Relaxed structures: Pt2SSe3

The S and Se atoms of Pt2SSe3 were arranged in different patterns on the sites that they share. All patterns used one cell of 12 atoms with 8 of these sites, and the atoms and the lattice relaxed.

Pt2SSe3 (P2/m), relaxed in LDA (SIESTA):
{"group": "P2/m", "cell": {"a": 7.997, "b": 3.69, "c": 8.092, "beta": 105.33}, "sites": [["Pt", "1e", 0.5, 0.5, 0], ["Pt", "1f", 0, 0.5, 0.5], ["Pt", "2m", 0.2567, 0, 0.245], ["S", "2n", 0.4561, 0.5, 0.2802], ["Se", "2m", 0.224, 0, 0.5487], ["Se", "2m", 0.2791, 0, 0.9395], ["Se", "2n", 0.0367, 0.5, 0.2012]]}

Pt2SSe3 (Pm), Pm order with 42% unlike pairs, relaxed in r2SCAN+D3(BJ) (VASP):
{"group": "Pm", "cell": {"a": 5.239, "b": 3.682, "c": 6.374, "beta": 90.27}, "sites": [["Pt", "1a", 0.5229, 0, 0.9897], ["Pt", "1b", 0.5267, 0.5, 0.4974], ["S", "1b", 0.2998, 0.5, 0.8241], ["Se", "1a", 0.2729, 0, 0.3276], ["Se", "1a", 0.7826, 0, 0.6615], ["Se", "1b", 0.7682, 0.5, 0.1607]]}

Pt2SSe3 (Pm), Pm order with 42% unlike pairs, relaxed in rev-vdW-DF2 (VASP):
{"group": "Pm", "cell": {"a": 4.972, "b": 3.731, "c": 6.466, "beta": 90.29}, "sites": [["Pt", "1a", 0.5221, 0, 0.9892], ["Pt", "1b", 0.5265, 0.5, 0.4979], ["S", "1b", 0.2886, 0.5, 0.8238], ["Se", "1a", 0.2596, 0, 0.3277], ["Se", "1a", 0.7967, 0, 0.6612], ["Se", "1b", 0.7796, 0.5, 0.1612]]}

Pt2SSe3 (Pm), Pm order with 42% unlike pairs, relaxed in LDA (SIESTA):
{"group": "Pm", "cell": {"a": 4.854, "b": 3.693, "c": 6.396, "beta": 90.49}, "sites": [["Pt", "1a", 0.5184, 0, 0.9877], ["Pt", "1b", 0.526, 0.5, 0.4992], ["S", "1b", 0.2845, 0.5, 0.8226], ["Se", "1a", 0.2511, 0, 0.3275], ["Se", "1a", 0.8064, 0, 0.6629], ["Se", "1b", 0.7866, 0.5, 0.1609]]}

Pt2SSe3 (P21/m), relaxed in r2SCAN+D3(BJ) (VASP):
{"group": "P2_1/m", "cell": {"a": 8.241, "b": 3.681, "c": 8.27, "beta": 101.15}, "sites": [["Pt", "2e", 0.1206, 0.25, 0.8806], ["Pt", "2e", 0.376, 0.75, 0.6288], ["S", "2e", 0.073, 0.25, 0.1574], ["Se", "2e", 0.1659, 0.25, 0.5901], ["Se", "2e", 0.33, 0.75, 0.9212], ["Se", "2e", 0.4136, 0.75, 0.335]]}

Pt2SSe3 (P21/m), relaxed in rev-vdW-DF2 (VASP):
{"group": "P2_1/m", "cell": {"a": 8.152, "b": 3.731, "c": 8.172, "beta": 104.82}, "sites": [["Pt", "2e", 0.1189, 0.25, 0.8797], ["Pt", "2e", 0.3749, 0.75, 0.6277], ["S", "2e", 0.0801, 0.25, 0.1632], ["Se", "2e", 0.1585, 0.25, 0.5826], ["Se", "2e", 0.3348, 0.75, 0.926], ["Se", "2e", 0.4086, 0.75, 0.3281]]}

Pt2SSe3 (P21/m), relaxed in LDA (SIESTA):
{"group": "P2_1/m", "cell": {"a": 8.017, "b": 3.692, "c": 8.044, "beta": 105.68}, "sites": [["Pt", "2e", 0.1162, 0.25, 0.8794], ["Pt", "2e", 0.375, 0.75, 0.6276], ["S", "2e", 0.0833, 0.25, 0.1653], ["Se", "2e", 0.1543, 0.25, 0.577], ["Se", "2e", 0.3384, 0.75, 0.9292], ["Se", "2e", 0.4034, 0.75, 0.3234]]}

Pt2SSe3 (Pm), Pm order with 33% unlike pairs, relaxed in r2SCAN+D3(BJ) (VASP):
{"group": "Pm", "cell": {"a": 8.254, "b": 3.682, "c": 8.261, "beta": 101.05}, "sites": [["Pt", "1a", 0.2427, 0, 0.2295], ["Pt", "1a", 0.7389, 0, 0.7393], ["Pt", "1b", 0.486, 0.5, 0.9786], ["Pt", "1b", 0.9956, 0.5, 0.4902], ["S", "1a", 0.6812, 0, 0.0145], ["S", "1b", 0.4373, 0.5, 0.2563], ["Se", "1a", 0.2054, 0, 0.5249], ["Se", "1a", 0.2788, 0, 0.9356], ["Se", "1a", 0.7858, 0, 0.4497], ["Se", "1b", 0.0341, 0.5, 0.1972], ["Se", "1b", 0.5312, 0.5, 0.6885], ["Se", "1b", 0.949, 0.5, 0.7837]]}

Pt2SSe3 (Pm), Pm order with 33% unlike pairs, relaxed in rev-vdW-DF2 (VASP):
{"group": "Pm", "cell": {"a": 8.152, "b": 3.732, "c": 8.169, "beta": 104.79}, "sites": [["Pt", "1a", 0.2445, 0, 0.2309], ["Pt", "1a", 0.7379, 0, 0.7385], ["Pt", "1b", 0.4902, 0.5, 0.9821], ["Pt", "1b", 0.9915, 0.5, 0.487], ["S", "1a", 0.6912, 0, 0.0214], ["S", "1b", 0.445, 0.5, 0.2653], ["Se", "1a", 0.2079, 0, 0.5304], ["Se", "1a", 0.2762, 0, 0.9318], ["Se", "1a", 0.7749, 0, 0.4407], ["Se", "1b", 0.0289, 0.5, 0.1887], ["Se", "1b", 0.5233, 0.5, 0.6843], ["Se", "1b", 0.9546, 0.5, 0.7867]]}

Pt2SSe3 (Pm), Pm order with 33% unlike pairs, relaxed in LDA (SIESTA):
{"group": "Pm", "cell": {"a": 8.021, "b": 3.693, "c": 8.036, "beta": 105.72}, "sites": [["Pt", "1a", 0.2474, 0, 0.2325], ["Pt", "1a", 0.7373, 0, 0.739], ["Pt", "1b", 0.4952, 0.5, 0.9861], ["Pt", "1b", 0.9881, 0.5, 0.4847], ["S", "1a", 0.6968, 0, 0.0247], ["S", "1b", 0.4488, 0.5, 0.27], ["Se", "1a", 0.2088, 0, 0.534], ["Se", "1a", 0.2755, 0, 0.9301], ["Se", "1a", 0.7665, 0, 0.4335], ["Se", "1b", 0.0247, 0.5, 0.1835], ["Se", "1b", 0.5189, 0.5, 0.6807], ["Se", "1b", 0.958, 0.5, 0.7891]]}
